Computed properties of V5Re6Si (Cmmm)

This crystal was derived from V5Mn6Si (Cmmm) by replacing Mn by Re.

Structure relaxed by r2SCAN in the program VASP. Also run on that structure: BEEF-vdW (VASP). Relaxed separately: PBEsol (GPAW) and the machine-learned potential MACE-MPA-0.

Computing times, on virtual CPUs of a shared Intel Xeon server
Method | k-points | One run
r2SCAN (VASP) | 8×8×6 | not given
PBEsol (GPAW) | 8×8×6 | 7 min on 8 CPUs
BEEF-vdW (VASP) | 8×8×6 | not given
OFR2 (VASP) | 8×8×6 | not given
MACE-MPA-0 | n/a | under 1 s on 1 CPU
PBEsol+DMFT (w2dynamics) | 8×6×8 | not given
One run is the wall time to compute the 12-atom cell from scratch, at fixed geometry with those k-points, plus any analysis of its bands, orbitals and charges, which differs between methods. DMFT's k-points and times are for primitive cells, which can have fewer atoms, and one run covers its bands and all the iterations of its loop.

BEEF-vdW is a GGA with nonlocal correlation for dispersion forces, fitted with surface chemistry in mind. The density of states is a broadened average over interpolated bands, and can be 20% or more from the value at the Fermi level itself.

The crystal is orthorhombic (Cmmm). Its primitive cell in POSCAR format:
V5Re6Si
1.0
2.1316 -6.394 0
2.1316 6.394 0
0 0 6.0248
Si V Re
1 5 6
Direct
0 0 0.5
0 0 0
0.6668 0.3332 0
0.3332 0.6668 0
0.6649 0.3351 0.5
0.3351 0.6649 0.5
0.5 0.5 0.2488
0.5 0.5 0.7512
0.8325 0.1675 0.2495
0.1675 0.8325 0.7505
0.1675 0.8325 0.2495
0.8325 0.1675 0.7505

At 0 K, MACE-MPA-0 finds no imaginary vibration at the zone centre.

Method | Formation energy (eV/atom) | Volume per atom (Å³) | Bulk modulus (GPa) | Density of states within 0.4 eV of E_F (states/eV per atom)
r2SCAN | −0.433 | 13.69 | n/a | 0.43
PBEsol | −0.334 | 13.53 | n/a | 0.50
MACE-MPA-0 | −0.335 | 13.86 | 330 | n/a
BEEF-vdW | n/a | n/a | n/a | 0.50

It has no band gap in r2SCAN, and the states at the Fermi level are mainly Re d and V d. Dynamical mean-field theory (PBEsol+DMFT in w2dynamics; U = 4.9 eV and J = 0.64 eV on V d) describes the paramagnet at 600 K. Such results depend on U and J. The paramagnet is a Fermi liquid. It has a mass enhancement of 1.1 and no large unscreened d moment.